Relaxed structures: Hf3Nb3C4

In Hf3Nb3C4, every Hf atom was replaced by Al, Zr or Ta. Each began in the structure of Hf3Nb3C4, and the atoms and the lattice relaxed within its symmetry.

Hf3Nb3C4 (P3m1), unstable to distortion according to a learned potential, relaxed in PBEsol (GPAW):
{"group": "P3m1", "cell": {"a": 3.191, "c": 15.739}, "sites": [["C", "1b", "1/3", "2/3", 0.0861], ["C", "1b", "1/3", "2/3", 0.4155], ["C", "1c", "2/3", "1/3", 0.5929], ["C", "1c", "2/3", "1/3", 0.908], ["Hf", "1a", 0, 0, 0.5038], ["Hf", "1a", 0, 0, 0.9969], ["Hf", "1c", "2/3", "1/3", 0.3392], ["Nb", "1b", "1/3", "2/3", 0.6635], ["Nb", "1b", "1/3", "2/3", 0.8372], ["Nb", "1c", "2/3", "1/3", 0.1569]]}

Al3Nb3C4 (P3m1), unstable to distortion according to a learned potential, relaxed in PBEsol (GPAW):
{"group": "P3m1", "cell": {"a": 3.097, "c": 14.893}, "sites": [["Al", "1a", 0, 0, 0.0006], ["Al", "1a", 0, 0, 0.4915], ["Al", "1c", "2/3", "1/3", 0.35], ["C", "1b", "1/3", "2/3", 0.0846], ["C", "1b", "1/3", "2/3", 0.4157], ["C", "1c", "2/3", "1/3", 0.5824], ["C", "1c", "2/3", "1/3", 0.9193], ["Nb", "1b", "1/3", "2/3", 0.6564], ["Nb", "1b", "1/3", "2/3", 0.8411], ["Nb", "1c", "2/3", "1/3", 0.1583]]}

Zr3Nb3C4 (P3m1), unstable to distortion according to a learned potential, relaxed in r2SCAN (VASP):
{"group": "P3m1", "cell": {"a": 3.247, "c": 15.942}, "sites": [["C", "1b", "1/3", "2/3", 0.087], ["C", "1b", "1/3", "2/3", 0.4154], ["C", "1c", "2/3", "1/3", 0.5964], ["C", "1c", "2/3", "1/3", 0.9047], ["Nb", "1b", "1/3", "2/3", 0.6641], ["Nb", "1b", "1/3", "2/3", 0.8369], ["Nb", "1c", "2/3", "1/3", 0.1554], ["Zr", "1a", 0, 0, 0.5045], ["Zr", "1a", 0, 0, 0.9962], ["Zr", "1c", "2/3", "1/3", 0.3395]]}

Zr3Nb3C4 (P3m1), unstable to distortion according to a learned potential, relaxed in PBEsol (GPAW):
{"group": "P3m1", "cell": {"a": 3.206, "c": 15.83}, "sites": [["C", "1b", "1/3", "2/3", 0.0871], ["C", "1b", "1/3", "2/3", 0.4149], ["C", "1c", "2/3", "1/3", 0.5953], ["C", "1c", "2/3", "1/3", 0.906], ["Nb", "1b", "1/3", "2/3", 0.6641], ["Nb", "1b", "1/3", "2/3", 0.8371], ["Nb", "1c", "2/3", "1/3", 0.1564], ["Zr", "1a", 0, 0, 0.504], ["Zr", "1a", 0, 0, 0.9968], ["Zr", "1c", "2/3", "1/3", 0.3383]]}

Ta3Nb3C4 (P3m1), unstable to distortion according to a learned potential, relaxed in r2SCAN (VASP):
{"group": "P3m1", "cell": {"a": 3.162, "c": 15.404}, "sites": [["C", "1b", "1/3", "2/3", 0.0854], ["C", "1b", "1/3", "2/3", 0.4143], ["C", "1c", "2/3", "1/3", 0.5857], ["C", "1c", "2/3", "1/3", 0.9145], ["Nb", "1b", "1/3", "2/3", 0.6606], ["Nb", "1b", "1/3", "2/3", 0.8392], ["Nb", "1c", "2/3", "1/3", 0.1604], ["Ta", "1a", 0, 0, 0.5003], ["Ta", "1a", 0, 0, 0.9999], ["Ta", "1c", "2/3", "1/3", 0.3397]]}

Ta3Nb3C4 (P3m1), unstable to distortion according to a learned potential, relaxed in PBEsol (GPAW):
{"group": "P3m1", "cell": {"a": 3.124, "c": 15.433}, "sites": [["C", "1b", "1/3", "2/3", 0.0851], ["C", "1b", "1/3", "2/3", 0.415], ["C", "1c", "2/3", "1/3", 0.5858], ["C", "1c", "2/3", "1/3", 0.9145], ["Nb", "1b", "1/3", "2/3", 0.6608], ["Nb", "1b", "1/3", "2/3", 0.8393], ["Nb", "1c", "2/3", "1/3", 0.16], ["Ta", "1a", 0, 0, 0.5005], ["Ta", "1a", 0, 0, 0.9998], ["Ta", "1c", "2/3", "1/3", 0.3393]]}

Ta3Nb3C4 (P3m1), held on the lattice of Hf3Nb3C4, relaxed in r2SCAN (VASP):
{"group": "P3m1", "cell": {"a": 3.216, "c": 15.794}, "sites": [["C", "1b", "1/3", "2/3", 0.0851], ["C", "1b", "1/3", "2/3", 0.4143], ["C", "1c", "2/3", "1/3", 0.5848], ["C", "1c", "2/3", "1/3", 0.9154], ["Nb", "1b", "1/3", "2/3", 0.6581], ["Nb", "1b", "1/3", "2/3", 0.8416], ["Nb", "1c", "2/3", "1/3", 0.1587], ["Ta", "1a", 0, 0, 0.0003], ["Ta", "1a", 0, 0, 0.5], ["Ta", "1c", "2/3", "1/3", 0.3416]]}

Ta3Nb3C4 (P3m1), held on the lattice of Hf3Nb3C4, relaxed in PBEsol (GPAW):
{"group": "P3m1", "cell": {"a": 3.191, "c": 15.74}, "sites": [["C", "1b", "1/3", "2/3", 0.0849], ["C", "1b", "1/3", "2/3", 0.4151], ["C", "1c", "2/3", "1/3", 0.5849], ["C", "1c", "2/3", "1/3", 0.9153], ["Nb", "1b", "1/3", "2/3", 0.6578], ["Nb", "1b", "1/3", "2/3", 0.8421], ["Nb", "1c", "2/3", "1/3", 0.1578], ["Ta", "1a", 0, 0, 0.0002], ["Ta", "1a", 0, 0, 0.5003], ["Ta", "1c", "2/3", "1/3", 0.3418]]}
